Hexagonal Na2AlBC2 from first principles

Na2AlBC2 was derived from Li2GaBC2 (P-6m2; itself made from LiBC by substitution) by replacing Li by Na, then replacing Ga by Al.

How was it computed?
VASP relaxed the cell in PBEsol, with PBE PAW potentials (B, C, Na_pv, Al), a 520 eV cutoff, Gaussian smearing of 0.1 eV. A copy was also relaxed with the machine-learned potential PET-MAD-S 1.6.

Computing times, on virtual CPUs of a shared server
Method | k-points | One run
PBEsol (VASP) | 14×14×5 | 47 s on 1 CPU
PET-MAD-S 1.6 | n/a | under 1 s on 1 CPU
One run is the wall time to compute the 6-atom cell from scratch, at fixed geometry with those k-points, plus any analysis of its bands, orbitals and charges, which differs between methods.

A machine-learned potential finds that this structure, once disturbed, distorts and gains at least 151 meV per atom. The formation energy's elemental references include diamond-cubic C.

Where are the atoms?
The crystal is hexagonal (P-6m2). Its primitive cell in extended XYZ format, in Å:
6
Lattice="3.1588 0 0 -1.5794 2.7356 0 0 0 8.6619" pbc="T T T"
Na 1.579 0.912 6.632
Na 1.579 0.912 2.03
B 0 0 0
C 0 0 4.331
C 0 1.824 0
Al 0 1.824 4.331

What is known of its stability?
At 0 K, PET-MAD-S 1.6 finds it unstable, with imaginary vibration in a supercell of 24 atoms (down to 251i cm⁻¹). In PBEsol it is unstable against its elements.

What does the calculation predict?
Property | Method and value
Formation energy (eV/atom) | PBEsol gives 0.404, PET-MAD-S 1.6 gives 0.248
Volume per atom (Å³) | PBEsol gives 12.48, PET-MAD-S 1.6 gives 12.35
Bulk modulus (GPa) | PET-MAD-S 1.6 gives 99

It has no band gap in PBEsol.